Relaxed structures: Sn5BiSe6

Films of Sn5BiSe6 with (010) faces were cut to different thicknesses. Each has the bulk's composition, and bare surfaces. Indices refer to the conventional cell of the ordered crystal (C2/m). On the cubic axes of the simpler crystal in which Sn and Bi aren't told apart, (010) is of the type {110}. The in-plane lattice was held at the bulk's, and all atoms relaxed.

The (010) surface of Sn5BiSe6 (C2/m), 6.2 Å film, relaxed in r2SCAN:
12
Lattice="7.6438 -0.0445 0 -2.3461 6.8145 0 0 0 17.1428" pbc="T T F"
Sn 2.649 3.385 6.55
Sn 0 0 6.552
Se 5.147 1.677 6.563
Se 0.151 5.093 6.563
Sn 3.822 -0.022 8.571
Se 1.316 1.695 8.571
Bi -1.173 3.407 8.571
Se 3.982 5.075 8.571
Sn 0 0 10.591
Se 5.147 1.677 10.579
Sn 2.649 3.385 10.593
Se 0.151 5.093 10.579

The (010) surface of Sn5BiSe6 (C2/m), 6.2 Å film, relaxed in PBEsol:
12
Lattice="7.5487 -0.0124 0 -2.2885 6.7691 0 0 0 17.1428" pbc="T T F"
Sn 0 0 6.601
Se 5.088 1.686 6.581
Sn 2.63 3.378 6.596
Se 0.173 5.071 6.581
Sn 3.774 -0.006 8.571
Se 1.316 1.69 8.571
Bi -1.144 3.385 8.571
Se 3.944 5.067 8.571
Sn 0 0 10.542
Sn 2.63 3.378 10.547
Se 5.088 1.686 10.562
Se 0.173 5.071 10.562

The (010) surface of Sn5BiSe6 (C2/m), 12.4 Å film, relaxed in r2SCAN:
24
Lattice="7.6438 -0.0445 0 -2.3461 6.8145 0 0 0 23.356" pbc="T T F"
Sn 0 0 6.404
Sn 2.649 3.385 6.374
Se 5.148 1.674 6.488
Se 0.15 5.096 6.488
Se 1.346 1.703 8.18
Bi -1.173 3.407 8.248
Se 3.952 5.067 8.18
Sn 3.822 -0.022 8.296
Sn 0 0 10.732
Se 5.158 1.698 10.778
Sn 2.649 3.385 10.755
Se 0.14 5.072 10.778
Sn 3.822 -0.022 12.601
Se 1.313 1.664 12.578
Sn -1.173 3.407 12.624
Se 3.985 5.105 12.578
Bi 0 0 15.108
Sn 2.649 3.385 15.06
Se 5.125 1.66 15.176
Se 0.173 5.11 15.176
Se 1.323 1.689 16.868
Se 3.975 5.081 16.868
Sn 3.822 -0.022 16.982
Sn -1.173 3.407 16.952

The (010) surface of Sn5BiSe6 (C2/m), 12.4 Å film, relaxed in PBEsol:
24
Lattice="7.5487 -0.0124 0 -2.2885 6.7691 0 0 0 23.356" pbc="T T F"
Sn 0 0 6.635
Se 5.09 1.688 6.575
Sn 2.63 3.378 6.607
Se 0.171 5.069 6.575
Sn 3.774 -0.006 8.412
Se 1.337 1.695 8.432
Bi -1.144 3.385 8.37
Se 3.923 5.062 8.432
Se 5.096 1.7 10.711
Se 0.165 5.057 10.711
Sn 0 0 10.76
Sn 2.63 3.378 10.762
Sn 3.774 -0.006 12.594
Se 1.309 1.672 12.645
Sn -1.144 3.385 12.596
Se 3.951 5.085 12.645
Se 5.067 1.677 14.924
Sn 2.63 3.378 14.944
Se 0.193 5.079 14.924
Bi 0 0 14.986
Sn 3.774 -0.006 16.749
Sn -1.144 3.385 16.721
Se 1.315 1.684 16.781
Se 3.945 5.072 16.781

The (010) surface of Sn5BiSe6 (C2/m), 18.6 Å film, relaxed in r2SCAN:
36
Lattice="7.6438 -0.0445 0 -2.3461 6.8145 0 0 0 29.5692" pbc="T T F"
Sn 0 0 6.284
Sn 2.649 3.385 6.309
Se 5.121 1.656 6.388
Se 0.177 5.113 6.388
Se 1.304 1.685 8.128
Se 3.994 5.085 8.128
Sn 3.822 -0.022 8.222
Bi -1.173 3.407 8.241
Sn 0 0 10.621
Se 5.239 1.762 10.57
Sn 2.649 3.385 10.613
Se 0.059 5.008 10.57
Sn -1.173 3.407 12.549
Se 1.35 1.704 12.571
Se 3.948 5.066 12.571
Sn 3.822 -0.022 12.676
Bi 0 0 14.785
Se 5.052 1.551 14.785
Sn 2.649 3.385 14.785
Se 0.246 5.219 14.785
Sn 3.822 -0.022 16.893
Se 1.35 1.704 16.998
Sn -1.173 3.407 17.02
Se 3.948 5.066 16.998
Sn 0 0 18.948
Se 5.239 1.762 19
Sn 2.649 3.385 18.956
Se 0.059 5.008 19
Sn 3.822 -0.022 21.348
Bi -1.173 3.407 21.329
Se 1.304 1.685 21.441
Se 3.994 5.085 21.441
Se 5.121 1.656 23.181
Se 0.177 5.113 23.181
Sn 0 0 23.285
Sn 2.649 3.385 23.26

The (010) surface of Sn5BiSe6 (C2/m), 18.6 Å film, relaxed in PBEsol:
36
Lattice="7.5487 -0.0124 0 -2.2885 6.7691 0 0 0 29.5692" pbc="T T F"
Se 5.072 1.678 6.549
Se 0.188 5.079 6.549
Sn 0 0 6.577
Sn 2.63 3.378 6.584
Sn 3.774 -0.006 8.417
Se 1.315 1.683 8.425
Bi -1.144 3.385 8.394
Se 3.945 5.074 8.425
Se 5.136 1.735 10.648
Se 0.124 5.022 10.648
Sn 0 0 10.696
Sn 2.63 3.378 10.689
Sn 3.774 -0.006 12.685
Se 1.326 1.694 12.67
Sn -1.144 3.385 12.655
Se 3.934 5.063 12.67
Bi 0 0 14.785
Se 5.036 1.621 14.785
Sn 2.63 3.378 14.785
Se 0.224 5.136 14.785
Sn 3.774 -0.006 16.884
Se 1.326 1.694 16.899
Sn -1.144 3.385 16.915
Se 3.934 5.063 16.899
Sn 0 0 18.873
Se 5.136 1.735 18.921
Sn 2.63 3.378 18.881
Se 0.124 5.022 18.921
Se 1.315 1.683 21.144
Se 3.945 5.074 21.144
Sn 3.774 -0.006 21.152
Bi -1.144 3.385 21.175
Sn 0 0 22.992
Se 5.072 1.678 23.02
Sn 2.63 3.378 22.985
Se 0.188 5.079 23.02
